Crystal record: PbCdTe2 (P63mc)

This crystal was modelled from PbHgSe2 (P63mc; itself made from InSe by substitution) by replacing Hg by Zn, then replacing Se by Te, then replacing Zn by Cd.

Method
rVV10: plane-wave DFT (our DFT code), gave the structure
HSE06@PBE: hybrid DFT (GPAW), at the rVV10 geometry
GLLB-SC: DFT with a model potential (GPAW), at the rVV10 geometry

Computing times, on virtual CPUs of a shared Intel Xeon (Granite Rapids) server
Method | k-points | One run
rVV10 (our DFT code) | 6×6×2 | not given
GLLB-SC (GPAW) | 6×6×2 | 89 s on 2 CPUs
HSE06@PBE (GPAW) | 4×4×1 | 94 s on 2 CPUs
One run is the wall time to compute the 8-atom cell from scratch, at fixed geometry with those k-points, plus any analysis of its bands, orbitals and charges, which differs between methods.

Spin-orbit coupling is left out of the properties listed below, though the crystal holds Pb and Te. The geometry comes from the rVV10 functional, which tends to make lattice constants too large, by up to about 3%.

Properties
Band gap (eV): rVV10 gives 0.60, HSE06@PBE gives 1.28, GLLB-SC gives 1.55
Formation energy (eV/atom): rVV10 gives −0.305
Volume per atom (Å³): rVV10 gives 37.53
Bulk modulus (GPa): rVV10 gives 29
Harmonic-mean electron mass (m_e): rVV10 gives 0.214, GLLB-SC gives 0.250
Harmonic-mean hole mass (m_e): rVV10 gives 0.20, GLLB-SC gives 0.28

In rVV10 the gap is indirect; the valence edge is mainly Te p; the conduction edge is mainly Pb p and Cd s. Local-orbital LDA in the program CP2K disagrees on the volume per atom, giving 34.30 Å³.

Stability
At 0 K, rVV10 finds no imaginary vibration at the zone centre.

Structure
The crystal is hexagonal (P63mc). Its primitive cell in extended XYZ format, in Å:
8
Lattice="4.5546 0 0 -2.2773 3.9444 0 0 0 16.7136" pbc="T T T"
Te 0 2.63 9.665
Te 2.277 1.315 1.308
Te 2.277 1.315 5.621
Te 0 2.63 13.978
Cd 0 2.63 6.8
Cd 2.277 1.315 15.157
Pb 2.277 1.315 11.34
Pb 0 2.63 2.984

Cd has 4 Te at 2.86 to 2.88 Å.